Relaxed structures: InGaZnO4

One point defect at a time was put into InGaZnO4: O vacancy (next to 3 Ga); Zn vacancy; In vacancy. The perfect cell has 28 atoms. Its lattice was held, and the atoms relaxed.

A neutral O vacancy (next to 3 Ga) in InGaZnO4 (R3m), 28-atom cell, relaxed in PBEsol (Quantum ESPRESSO):
{"group": "R3m", "cell": {"a": 6.624, "c": 25.742}, "sites": [["Ga", "3a", 0, 0, 0.7877], ["Ga", "9b", 0.0171, 0.5085, 0.7869], ["In", "3a", 0, 0, 0.9986], ["In", "9b", 0.1675, 0.335, 0.3376], ["O", "3a", 0, 0, 0.298], ["O", "3a", 0, 0, 0.7115], ["O", "3a", 0, 0, 0.8644], ["O", "9b", 0.0029, 0.5015, 0.1214], ["O", "9b", 0.0048, 0.5024, 0.2944], ["O", "9b", 0.0095, 0.5048, 0.8635], ["O", "9b", 0.0111, 0.5055, 0.711], ["Zn", "3a", 0, 0, 0.2224], ["Zn", "9b", 0.0019, 0.5009, 0.2173]]}

A neutral Zn vacancy in InGaZnO4 (R3m), 28-atom cell, spin-polarized, relaxed in PBEsol (Quantum ESPRESSO):
{"group": "R3m", "cell": {"a": 6.624, "c": 25.742}, "sites": [["Ga", "3a", 0, 0, 0.7847], ["Ga", "9b", 0.1668, 0.3336, 0.1204], ["In", "3a", 0, 0, 0.0027], ["In", "9b", 0.0024, 0.5012, 0.0022], ["O", "3a", 0, 0, 0.1259], ["O", "3a", 0, 0, 0.2986], ["O", "3a", 0, 0, 0.7089], ["O", "3a", 0, 0, 0.8638], ["O", "9b", 0.0061, 0.5031, 0.712], ["O", "9b", 0.1678, 0.3355, 0.6285], ["O", "9b", 0.1687, 0.3374, 0.4533], ["O", "9b", 0.1824, 0.3647, 0.1964], ["Zn", "9b", 0.1686, 0.3372, 0.5528]]}

A neutral In vacancy in InGaZnO4 (R3m), 28-atom cell, spin-polarized, relaxed in PBEsol (Quantum ESPRESSO):
{"group": "R3m", "cell": {"a": 6.624, "c": 25.742}, "sites": [["Ga", "3a", 0, 0, 0.7877], ["Ga", "9b", 0.0006, 0.5003, 0.7851], ["In", "9b", 0.0025, 0.5013, 0.004], ["O", "3a", 0, 0, 0.121], ["O", "3a", 0, 0, 0.2938], ["O", "3a", 0, 0, 0.7133], ["O", "3a", 0, 0, 0.8661], ["O", "9b", 0.0035, 0.5018, 0.8628], ["O", "9b", 0.0454, 0.5227, 0.2913], ["O", "9b", 0.168, 0.3359, 0.459], ["O", "9b", 0.1785, 0.3571, 0.0456], ["Zn", "3a", 0, 0, 0.2185], ["Zn", "9b", 0.002, 0.501, 0.2177]]}
